Crystal record: AlGa3Te2SSe (Cm)

AlGa3Te2SSe was modelled from InGa3Te3Se (P3m1; itself made from GaTe by substitution) by replacing In by Al, then replacing 33.3% of the Te by S in an ordered pattern.

How was it computed?
We optimised the atoms and lattice with plane-wave rev-vdW-DF2 in VASP, keeping the symmetry. We then ran G0W0@PBEsol (VASP) on the result.

Computing times, on virtual CPUs of a shared Intel Xeon server
Method | k-points | One run
rev-vdW-DF2 (VASP) | 6×6×6 | 4.6 min on 16 CPUs
r2SCAN+D3(BJ) (VASP) | 6×6×6 | 8.4 min on 8 CPUs
G0W0@PBEsol (VASP) | 3×3×3 | 31 min on 16 CPUs
One run is the wall time to compute the 16-atom cell from scratch, at fixed geometry with those k-points, plus any analysis of its bands, orbitals and charges, which differs between methods.

The G0W0@PBEsol k-mesh misses a band edge, which was reached by a step of 0.39 eV along the rev-vdW-DF2 bands. Spin-orbit coupling is left out of the properties listed below, though the crystal holds Te. The formation energy's elemental references include the S8 molecule.

Where are the atoms?
Monoclinic, Cm (No. 8), with a = 33.787 Å, b = 3.906 Å, c = 6.730 Å, β = 101.0°
Ga 2a (0.0911, 0, 0.767), 2a (0.5915, 0, 0.252), 2a (0.9104, 0, 0.920), 2a (0.4102, 0, 0.391), 2a (0.1645, 0, 0.849), 2a (0.6655, 0, 0.318)
Se 2a (0.3013, 0, 0.970), 2a (0.8029, 0, 0.472)
Al 2a (0.8349, 0, 0.840), 2a (0.3352, 0, 0.333)
S 2a (0.4410, 0, 0.103), 2a (0.1961, 0, 0.195)
Te 2a (0.9509, 0, 0.611), 2a (0.7045, 0, 0.705), 2a (0.0482, 0, 0.055), 2a (0.5518, 0, 0.553)

What does the calculation predict?
Property | Method and value
Band gap (eV) | rev-vdW-DF2 gives 0.73, G0W0@PBEsol gives 1.31
Formation energy (eV/atom) | rev-vdW-DF2 gives −0.498
Volume per atom (Å³) | rev-vdW-DF2 gives 27.24

In rev-vdW-DF2 the gap is direct in this ordered cell. The machine-learned potential PET-OMAD-S+D3(BJ) disagrees on the volume per atom, giving 25.02 Å³.

What is known of its stability?
At 0 K, the machine-learned potential PET-OMAD-S+D3(BJ) finds no imaginary vibration in a supercell of 64 atoms. Its rev-vdW-DF2 energy of mixing from AlGa3Te3Se and AlGa3S3Se in the P3m1 structure is +20 meV/atom.